Relaxed structures: GaAl3P3As

In GaAl3P3As, every Al atom was replaced by In or Sb. Each began in the structure of GaAl3P3As, and the atoms and the lattice relaxed within its symmetry.

GaAl3P3As (Pm), relaxed in PBEsol (VASP):
{"group": "Pm", "cell": {"a": 6.755, "b": 3.9, "c": 6.755, "beta": 109.46}, "sites": [["Al", "1a", 0.5028, 0, 0.5078], ["Al", "1b", 0.5046, 0.5, 0.9945], ["Al", "1b", 0.9992, 0.5, 0.5004], ["As", "1a", 0.3754, 0, 0.1258], ["Ga", "1a", 0.9935, 0, 0.9974], ["P", "1a", 0.8751, 0, 0.6252], ["P", "1b", 0.3738, 0.5, 0.624], ["P", "1b", 0.8756, 0.5, 0.1251]]}

GaAl3P3As (Pm), relaxed in SCAN+rVV10 (VASP):
{"group": "Pm", "cell": {"a": 6.741, "b": 3.893, "c": 6.746, "beta": 109.51}, "sites": [["Al", "1a", 0.5004, 0, 0.5072], ["Al", "1b", 0.5058, 0.5, 0.9931], ["Al", "1b", 0.9966, 0.5, 0.5006], ["As", "1a", 0.3792, 0, 0.1257], ["Ga", "1a", 0.9976, 0, 0.9991], ["P", "1a", 0.8725, 0, 0.6258], ["P", "1b", 0.3707, 0.5, 0.6225], ["P", "1b", 0.8772, 0.5, 0.1259]]}

GaIn3P3As (Pm), relaxed in PBEsol (VASP):
{"group": "Pm", "cell": {"a": 7.134, "b": 4.109, "c": 7.151, "beta": 109.5}, "sites": [["As", "1a", 0.12, 0, 0.3586], ["Ga", "1a", 0.9967, 0, 0.9929], ["In", "1a", 0.5061, 0, 0.5037], ["In", "1b", 0.4999, 0.5, 0.9993], ["In", "1b", 0.9969, 0.5, 0.5062], ["P", "1a", 0.6407, 0, 0.8802], ["P", "1b", 0.1154, 0.5, 0.8852], ["P", "1b", 0.6242, 0.5, 0.374]]}

GaIn3P3As (Pm), relaxed in SCAN+rVV10 (VASP):
{"group": "Pm", "cell": {"a": 7.123, "b": 4.11, "c": 7.142, "beta": 109.58}, "sites": [["As", "1a", 0.1215, 0, 0.3598], ["Ga", "1a", 0.9948, 0, 0.9937], ["In", "1a", 0.5074, 0, 0.5017], ["In", "1b", 0.0004, 0.5, 0.5076], ["In", "1b", 0.498, 0.5, 0.9983], ["P", "1a", 0.6378, 0, 0.8783], ["P", "1b", 0.1139, 0.5, 0.8867], ["P", "1b", 0.6264, 0.5, 0.3739]]}

GaSb3P3As (Pm), relaxed in r2SCAN (VASP) (doubtful: it relaxed to a cell whose proportions differ from the given one's by over 8%):
{"group": "Pm", "cell": {"a": 6.648, "b": 3.889, "c": 7.734, "beta": 104.13}, "sites": [["As", "1a", 0.1437, 0, 0.6706], ["Ga", "1a", 0.9943, 0, 0.0174], ["P", "1a", 0.6875, 0, 0.127], ["P", "1b", 0.18, 0.5, 0.1348], ["P", "1b", 0.6587, 0.5, 0.6509], ["Sb", "1a", 0.4394, 0, 0.4747], ["Sb", "1b", 0.4647, 0.5, 0.9611], ["Sb", "1b", 0.9316, 0.5, 0.4635]]}

GaSb3P3As (Pm), relaxed in SCAN+rVV10 (VASP):
{"group": "Pm", "cell": {"a": 6.662, "b": 3.889, "c": 7.275, "beta": 105.01}, "sites": [["As", "1a", 0.1503, 0, 0.6761], ["Ga", "1a", 0.9864, 0, 0.0042], ["P", "1a", 0.687, 0, 0.1408], ["P", "1b", 0.1739, 0.5, 0.1489], ["P", "1b", 0.6652, 0.5, 0.6534], ["Sb", "1a", 0.4445, 0, 0.4609], ["Sb", "1b", 0.4573, 0.5, 0.962], ["Sb", "1b", 0.9354, 0.5, 0.4536]]}
